Crystal record: La2FeSn (R3m)

This crystal was built from La2CoSi (R3m) by replacing Si by Sn, then replacing Co by Fe.

How was it computed?
Our DFT code relaxed the cell in r2SCAN, with our DFT code's soft PAW datasets, plane waves to 500 eV, Gaussian smearing of 0.1 eV. A copy was also relaxed with the hybrid HSE06 (our DFT code).

Computing times, on virtual CPUs of a shared AMD EPYC server
Method | k-points | One run
r2SCAN (our DFT code) | 10×10×10 | 2.8 min on 1 CPU
r2SCAN (our DFT code, second run) | 10×10×10 | 2.2 min on 1 CPU
HSE06 (our DFT code) | 8×8×8 | 1.8 min on 8 CPUs
PBEsol+DMFT (w2dynamics) | 8×8×8 | not given
One run is the wall time to compute the 4-atom cell from scratch, at fixed geometry with those k-points, plus any analysis of its bands, orbitals and charges, which differs between methods. DMFT's k-points and times are for primitive cells, which can have fewer atoms, and one run covers its bands and all the iterations of its loop.

r2SCAN tends to overstate a metal's moments. HSE06 tends to make a metal's bands too wide and its moments too large, so a GGA is often nearer to measurement. The density of states is a broadened average over interpolated bands, and can be 20% or more from the value at the Fermi level itself. Bulk La2FeSn was computed with parallel spins. At its relaxed geometry under PBEsol, the lower of two antiparallel starts ends about 50 meV per magnetic atom lower, so the moment, gap and stability given are not the ground state's. That test may not hold for r2SCAN, which finds much larger moments.

Where are the atoms?
The crystal is trigonal (R3m). Its primitive cell in extended XYZ format, in Å:
4
Lattice="-2.888 -2.9115 -2.3677 0 0 -4.7353 4.9293 -2.9642 2.3677" pbc="T T T"
Sn 2.945 -2.922 0
Fe 2.043 -3.952 -2.368
La 0.307 -0.305 0
La -0.188 -3.665 -4.735

What does the calculation predict?
Formation energy (eV/atom): r2SCAN gives −0.201, HSE06 gives −0.267
Spin moment per atom (μB): r2SCAN gives 0.46, HSE06 gives 0.51
Volume per atom (Å³): r2SCAN gives 27.12, HSE06 gives 29.66
Density of states at E_F (states/eV per atom): r2SCAN gives 0.54, HSE06 gives 0.43

It has no band gap in r2SCAN, and the states at the Fermi level are mainly La d and Fe d. It has none in HSE06 either. All-electron LDA (VWN) in the program FLEUR disagrees on the density of states at E_F, giving 1.66 states/eV per atom. PBEsol+SOC in the program VASP disagrees on the density of states at E_F, giving 1.63 states/eV per atom. Dynamical mean-field theory (PBEsol+DMFT in w2dynamics; U = 6.6 eV and J = 0.82 eV on Fe d; no 4f states) describes the paramagnet at 600 K. Such results depend on U and J. The paramagnet is a bad metal with frozen moments, and no quasiparticles at the Fermi level. It has unscreened d moments of up to 2.1 μB.

What is known of its stability?
At 0 K, r2SCAN finds no imaginary vibration at the zone centre.